Relaxed structures from a DFT study of interstitial H in BAs (F-43m)

They can include metastable forms and reference structures, such as a clean host or a free molecule. Learned potentials proposed many of the starting structures, and made any amorphous part.

A periodic cell (As27B27H, atomic moments summing to 0.6 μB), relaxed in r2SCAN:
55
Lattice="-7.1767 0 7.1767 0 7.1767 7.1767 -7.1767 7.1767 0" pbc="T T T"
B -2.394 4.763 2.395
B -4.729 7.156 2.449
B -7.183 9.595 2.442
As -3.59 3.565 3.586
As -5.982 5.97 3.578
As -8.369 8.347 3.575
B -4.792 4.764 4.782
B -7.175 7.159 4.786
B -2.397 7.153 4.789
B -9.57 9.537 4.782
B -4.78 9.55 4.8
B -7.179 11.923 4.78
As -5.983 3.567 5.98
As -8.371 5.964 5.979
As -3.593 5.954 5.978
As -10.77 8.349 5.979
As -5.979 8.353 5.982
As -8.381 10.737 5.975
B -0.201 6.95 6.994
B -7.174 4.766 7.182
B -9.568 7.161 7.182
B -4.785 7.153 7.18
B -7.18 9.547 7.178
B -2.388 9.539 7.184
B -11.913 9.597 7.172
B -9.586 11.92 7.179
B -4.792 11.945 7.184
H -13.843 7.619 7.701
As -8.422 13.084 8.348
As -8.366 3.567 8.369
As -10.765 5.97 8.371
As -5.978 5.961 8.374
As -8.371 8.356 8.373
As -3.589 8.351 8.37
As -5.984 10.744 8.368
As -10.748 10.761 8.371
As -12.878 8.628 8.637
B -7.179 7.155 9.572
B -4.786 9.548 9.571
B -9.562 9.551 9.58
B -11.959 11.944 9.577
B -7.177 11.946 9.561
B -9.565 14.327 9.559
As -8.373 5.958 10.762
As -10.734 8.35 10.796
As -5.981 8.353 10.762
As -8.363 10.75 10.766
As -13.158 10.766 10.788
As -10.763 13.145 10.764
B -7.177 9.538 11.969
B -9.567 11.944 11.966
B -11.974 14.329 11.969
As -8.401 8.34 13.128
As -13.169 13.097 13.12
As -10.759 10.75 13.163

A periodic cell (As27B27H, charge +1), relaxed in HSE06:
55
Lattice="-7.1767 0 7.1767 0 7.1767 7.1767 -7.1767 7.1767 0" pbc="T T T"
B -2.42 0.015 2.424
B -4.759 2.392 2.381
B -0.016 2.393 2.386
B -7.111 4.758 2.405
As -3.572 3.589 3.574
As -5.956 5.986 3.59
As -8.367 8.372 3.589
B -7.134 2.431 4.735
B -4.775 0.012 4.77
B -2.39 2.394 4.784
B -9.564 4.786 4.781
B -4.756 4.786 4.781
B -7.17 7.172 4.78
As -5.963 3.602 5.963
As -8.367 5.98 5.966
As -3.573 5.989 5.977
As -10.759 8.37 5.968
As -5.972 8.367 5.965
As -8.363 10.754 5.976
B -7.065 0.114 7.02
B -9.555 2.401 7.163
B -4.796 2.375 7.162
B -11.949 4.786 7.168
B -7.17 4.785 7.165
H -0.981 6.727 7.239
B -9.564 7.174 7.166
B -4.779 7.173 7.17
B -7.167 9.557 7.17
B -9.607 11.902 7.179
As -3.576 8.369 8.344
As -5.957 10.748 8.344
As -8.367 3.595 8.354
As -10.755 5.979 8.355
As -5.977 5.978 8.355
As -13.158 8.383 8.374
As -8.366 8.365 8.354
As -10.798 10.727 8.373
As -8.524 12.973 8.557
B -9.562 4.785 9.559
B -4.798 4.777 9.563
B -11.956 7.166 9.553
B -7.168 7.176 9.556
B -9.568 9.552 9.555
As -8.365 5.982 10.741
As -10.766 8.365 10.748
As -5.964 8.374 10.731
As -8.384 10.763 10.743
As -13.166 10.757 10.755
As -10.783 13.141 10.767
B -9.552 7.179 11.944
B -11.959 9.564 11.95
B -7.185 4.784 11.951
As -8.367 8.455 13.061
As -10.764 10.764 13.136
As -13.126 13.141 13.108

A periodic cell (As27B27H, net moment 1 μB), relaxed in HSE06:
55
Lattice="-7.1767 0 7.1767 0 7.1767 7.1767 -7.1767 7.1767 0" pbc="T T T"
As -3.587 3.591 3.56
As -5.985 5.983 3.556
As -8.372 8.367 3.558
B -2.386 2.395 4.763
B -4.781 4.793 4.762
B -7.179 7.174 4.764
As -5.976 3.594 5.952
As -8.375 5.979 5.956
As -3.584 5.983 5.961
As -10.762 8.377 5.953
As -5.983 8.37 5.956
As -8.372 10.768 5.962
B -6.981 0.197 6.968
B -4.781 2.397 7.157
B -2.452 4.724 7.16
B -7.175 4.786 7.155
B -9.568 7.179 7.156
B -4.786 7.174 7.16
B -7.18 9.567 7.16
H -7.71 13.851 7.619
As -8.371 3.591 8.346
As -10.764 5.983 8.346
As -5.982 5.978 8.349
As -13.121 8.41 8.333
As -8.375 8.371 8.35
As -3.585 8.366 8.345
As -5.987 10.768 8.345
As -10.796 10.735 8.352
As -8.66 12.873 8.623
B -7.179 2.389 9.541
B -9.567 4.787 9.549
B -11.964 7.177 9.541
B -7.174 7.179 9.549
B -4.782 9.571 9.544
B -4.794 4.78 9.557
B -2.446 7.181 9.602
B -9.573 9.561 9.556
B -7.171 11.912 9.597
As -8.37 5.983 10.739
As -10.768 8.364 10.745
As -5.977 8.378 10.735
As -13.168 10.762 10.746
As -8.373 10.741 10.764
As -10.793 13.158 10.768
B -9.556 7.177 11.949
B -4.774 7.18 11.934
B -11.964 9.567 11.944
B -7.173 9.585 11.93
B -7.178 4.797 11.95
B -9.573 11.958 11.951
As -8.358 8.416 13.092
As -10.769 10.762 13.139
As -13.119 13.172 13.096
B -9.559 9.565 14.335
B -11.966 11.97 14.335

A periodic cell (As27B27H, charge -1), relaxed in HSE06:
55
Lattice="-7.1767 0 7.1767 0 7.1767 7.1767 -7.1767 7.1767 0" pbc="T T T"
B -6.823 6.825 0.372
H -6.145 6.144 1.112
As -3.61 3.608 3.559
As -6.003 6 3.563
As -8.39 8.386 3.561
B -2.41 2.41 4.766
B -4.809 4.805 4.769
B -7.194 7.191 4.771
As -6.008 3.602 5.951
As -8.391 5.995 5.958
As -3.607 6.004 5.951
As -10.787 8.395 5.961
As -5.998 8.389 5.959
As -8.396 10.787 5.962
B -4.802 2.431 7.165
B -7.195 4.798 7.163
B -2.432 4.802 7.166
B -9.584 7.195 7.162
B -4.801 7.192 7.163
B -7.198 9.582 7.163
As -8.393 3.591 8.342
As -10.783 6 8.345
As -3.596 8.391 8.342
As -6.004 10.781 8.344
As -6 5.997 8.353
As -13.113 8.431 8.398
As -8.393 8.39 8.355
As -10.787 10.787 8.353
As -8.431 13.113 8.399
B -9.581 4.803 9.545
B -4.807 9.581 9.545
B -7.186 2.417 9.557
B -4.805 4.803 9.562
B -11.942 7.218 9.588
B -7.195 7.193 9.559
B -2.421 7.184 9.557
B -9.589 9.586 9.564
B -7.222 11.938 9.589
As -8.398 6.003 10.749
As -6.005 8.396 10.749
As -10.756 8.385 10.767
As -13.178 10.783 10.754
As -8.39 10.754 10.766
As -10.785 13.175 10.753
B -7.195 4.808 11.944
B -4.808 7.193 11.942
B -11.97 9.583 11.949
B -9.586 11.967 11.949
B -9.574 7.218 11.961
B -7.221 9.569 11.961
As -10.759 10.757 13.14
As -13.135 13.135 13.11
As -8.335 8.329 13.168
B -9.559 9.555 14.306
B -11.94 11.938 14.302

A periodic cell (As27B27H, charge +1), relaxed in DD-RSH-CAM:
55
Lattice="-7.1767 0 7.1767 0 7.1767 7.1767 -7.1767 7.1767 0" pbc="T T T"
B -2.418 0.015 2.424
B -4.759 2.391 2.382
B -0.016 2.393 2.386
B -7.11 4.758 2.405
As -3.572 3.589 3.574
As -5.955 5.987 3.59
As -8.367 8.373 3.589
B -7.133 2.432 4.735
B -4.775 0.012 4.771
B -2.39 2.394 4.785
B -9.564 4.786 4.781
B -4.755 4.786 4.782
B -0.009 4.784 4.775
B -7.17 7.172 4.78
As -5.963 3.602 5.964
As -8.367 5.98 5.966
As -3.572 5.989 5.978
As -10.759 8.37 5.969
As -5.971 8.367 5.964
As -8.362 10.754 5.976
B -7.067 0.113 7.019
B -9.555 2.401 7.164
B -4.797 2.374 7.163
B -11.949 4.785 7.169
B -7.17 4.785 7.165
H -0.984 6.729 7.234
B -9.564 7.174 7.167
B -4.779 7.173 7.171
B -7.167 9.557 7.17
B -9.606 11.903 7.179
As -3.576 8.369 8.343
As -5.957 10.747 8.343
As -8.368 3.595 8.354
As -10.755 5.979 8.355
As -5.977 5.978 8.354
As -13.159 8.382 8.375
As -8.366 8.365 8.354
As -10.798 10.727 8.372
As -8.523 12.973 8.557
B -9.563 4.785 9.56
B -4.797 4.777 9.564
B -11.956 7.166 9.553
B -7.168 7.176 9.556
B -9.568 9.552 9.555
As -8.365 5.982 10.741
As -10.766 8.365 10.748
As -5.964 8.374 10.731
As -8.384 10.764 10.743
As -13.166 10.757 10.755
As -10.783 13.141 10.767
B -9.551 7.179 11.944
B -11.959 9.564 11.95
As -8.368 8.456 13.06
As -10.764 10.764 13.135
As -13.126 13.14 13.107

A periodic cell (As27B27H, net moment 1 μB), relaxed in DD-RSH-CAM:
55
Lattice="-7.1767 0 7.1767 0 7.1767 7.1767 -7.1767 7.1767 0" pbc="T T T"
As -3.587 3.591 3.561
As -5.984 5.984 3.557
As -8.371 8.368 3.558
B -2.387 2.395 4.764
B -4.782 4.792 4.763
B -7.179 7.175 4.765
As -5.976 3.593 5.952
As -8.374 5.98 5.957
As -3.584 5.984 5.96
As -10.763 8.377 5.953
As -5.983 8.371 5.955
As -8.372 10.767 5.961
B -6.985 0.193 6.972
B -4.782 2.397 7.158
B -2.45 4.725 7.158
B -7.175 4.786 7.156
B -9.568 7.179 7.156
B -4.786 7.174 7.16
B -7.179 9.567 7.16
H -7.717 13.846 7.621
As -8.371 3.591 8.346
As -10.763 5.983 8.346
As -5.982 5.978 8.349
As -13.122 8.409 8.333
As -8.375 8.371 8.35
As -3.585 8.367 8.344
As -5.986 10.768 8.345
As -10.794 10.737 8.351
As -8.66 12.873 8.623
B -7.179 2.389 9.541
B -9.567 4.787 9.55
B -11.964 7.177 9.541
B -7.174 7.179 9.549
B -4.782 9.571 9.545
B -4.794 4.78 9.557
B -2.445 7.184 9.602
B -9.573 9.561 9.556
B -7.168 11.914 9.596
As -8.371 5.983 10.738
As -10.767 8.364 10.744
As -5.978 8.377 10.735
As -13.168 10.762 10.745
As -8.372 10.743 10.762
As -10.791 13.158 10.766
B -7.178 4.797 11.95
B -9.556 7.177 11.949
B -4.774 7.179 11.934
B -11.964 9.567 11.944
B -7.174 9.585 11.931
B -9.572 11.959 11.951
As -8.36 8.415 13.093
As -10.769 10.762 13.138
As -13.12 13.17 13.096
B -9.559 9.566 14.336
B -11.965 11.97 14.336

A periodic cell (As27B27H, charge -1), relaxed in DD-RSH-CAM:
55
Lattice="-7.1767 0 7.1767 0 7.1767 7.1767 -7.1767 7.1767 0" pbc="T T T"
B -6.827 6.829 0.369
H -6.15 6.149 1.114
As -3.61 3.608 3.558
As -6.003 6 3.561
As -8.39 8.386 3.561
B -2.411 2.41 4.766
B -4.81 4.806 4.768
B -7.194 7.191 4.771
As -6.008 3.603 5.95
As -8.391 5.995 5.958
As -3.607 6.004 5.95
As -10.787 8.395 5.96
As -5.998 8.388 5.959
As -8.397 10.787 5.962
B -4.801 2.432 7.165
B -7.195 4.798 7.163
B -2.433 4.802 7.166
B -9.584 7.195 7.162
B -4.801 7.192 7.163
B -7.199 9.582 7.163
As -8.393 3.591 8.342
As -10.784 6.001 8.344
As -3.596 8.391 8.342
As -6.004 10.783 8.342
As -6 5.997 8.353
As -13.112 8.431 8.397
As -8.394 8.39 8.355
As -10.787 10.786 8.353
As -8.431 13.112 8.398
B -9.582 4.803 9.545
B -4.807 9.581 9.544
B -7.185 2.417 9.558
B -4.805 4.802 9.563
B -11.942 7.218 9.589
B -7.195 7.193 9.559
B -2.421 7.183 9.557
B -9.589 9.586 9.564
B -7.223 11.938 9.59
As -8.398 6.002 10.748
As -6.004 8.396 10.748
As -10.754 8.384 10.768
As -13.178 10.782 10.754
As -8.389 10.753 10.767
As -10.785 13.175 10.753
B -7.195 4.808 11.944
B -4.808 7.193 11.942
B -9.573 7.216 11.963
B -11.97 9.582 11.95
B -7.22 9.568 11.963
B -9.586 11.967 11.95
As -10.758 10.756 13.141
As -13.136 13.136 13.109
As -8.33 8.324 13.172
B -9.557 9.553 14.306
B -11.941 11.939 14.301

A periodic cell (As27B27H, net moment 1 μB), relaxed in HSE06:
55
Lattice="-7.1767 0 7.1767 0 7.1767 7.1767 -7.1767 7.1767 0" pbc="T T T"
As -3.59 3.586 3.56
As -5.981 5.986 3.558
As -8.368 8.37 3.556
B -2.396 2.384 4.762
B -4.79 4.782 4.763
B -7.174 7.179 4.764
As -5.981 3.586 5.962
As -8.37 5.983 5.956
As -3.591 5.976 5.953
As -10.769 8.371 5.961
As -5.978 8.374 5.956
As -8.378 10.76 5.952
B -0.196 6.979 6.968
B -4.725 2.453 7.16
B -7.174 4.786 7.16
B -2.395 4.78 7.157
B -9.567 7.179 7.16
B -4.785 7.174 7.156
B -7.178 9.568 7.155
H -13.82 7.679 7.619
As -8.367 3.585 8.345
As -10.769 5.987 8.345
As -5.978 5.982 8.35
As -8.371 8.375 8.349
As -3.59 8.371 8.346
As -5.983 10.762 8.346
As -8.409 13.12 8.333
As -10.734 10.795 8.352
As -12.87 8.657 8.623
B -9.572 4.782 9.544
B -7.179 7.174 9.549
B -2.389 7.177 9.541
B -4.786 9.566 9.549
B -7.175 11.964 9.541
B -7.183 2.441 9.597
B -4.78 4.793 9.556
B -11.907 7.172 9.602
B -9.559 9.573 9.557
As -8.376 5.976 10.735
As -5.983 8.37 10.739
As -8.362 10.768 10.746
As -10.762 13.166 10.745
As -10.737 8.372 10.768
As -13.158 10.789 10.764
B -7.181 4.768 11.93
B -9.579 7.173 11.934
B -4.798 7.176 11.949
B -9.566 11.963 11.944
B -11.957 9.572 11.951
B -7.175 9.556 11.95
As -8.411 8.358 13.096
As -10.761 10.768 13.139
As -13.172 13.114 13.092
B -9.564 9.56 14.335
B -11.971 11.965 14.335

A periodic cell (As27B27H, net moment 1 μB), relaxed in DD-RSH-CAM:
55
Lattice="-7.1767 0 7.1767 0 7.1767 7.1767 -7.1767 7.1767 0" pbc="T T T"
B -2.395 4.761 2.395
B -7.184 9.596 2.445
B -4.73 7.152 2.451
As -3.591 3.564 3.583
As -5.982 5.965 3.579
As -8.37 8.347 3.577
B -4.791 4.762 4.784
B -7.175 7.157 4.786
B -2.4 7.151 4.787
B -9.571 9.538 4.783
B -4.782 9.549 4.801
B -7.181 11.925 4.781
As -5.983 3.566 5.98
As -8.37 5.963 5.978
As -3.594 5.954 5.978
As -10.769 8.347 5.977
As -5.981 8.351 5.981
As -8.378 10.736 5.975
B -0.201 6.956 6.994
B -7.175 4.765 7.182
B -9.569 7.158 7.183
B -4.786 7.153 7.18
B -7.18 9.546 7.181
B -2.389 9.54 7.184
B -11.906 9.602 7.171
B -9.582 11.924 7.177
B -4.793 11.944 7.184
H -13.85 7.63 7.696
As -8.421 13.086 8.349
As -8.366 3.566 8.368
As -10.767 5.966 8.37
As -5.978 5.96 8.372
As -3.589 8.349 8.369
As -8.372 8.353 8.371
As -5.983 10.744 8.368
As -10.743 10.766 8.373
As -12.864 8.641 8.648
B -7.178 7.154 9.573
B -4.787 9.546 9.571
B -9.561 9.55 9.579
B -11.959 11.946 9.579
B -7.178 11.945 9.562
B -9.565 14.328 9.561
As -8.374 5.957 10.759
As -10.736 8.352 10.793
As -5.981 8.351 10.761
As -8.365 10.748 10.765
As -13.157 10.768 10.789
As -10.762 13.144 10.764
B -7.177 9.538 11.969
B -9.566 11.943 11.967
B -11.974 14.329 11.969
As -8.406 8.342 13.122
As -13.168 13.097 13.119
As -10.76 10.748 13.16
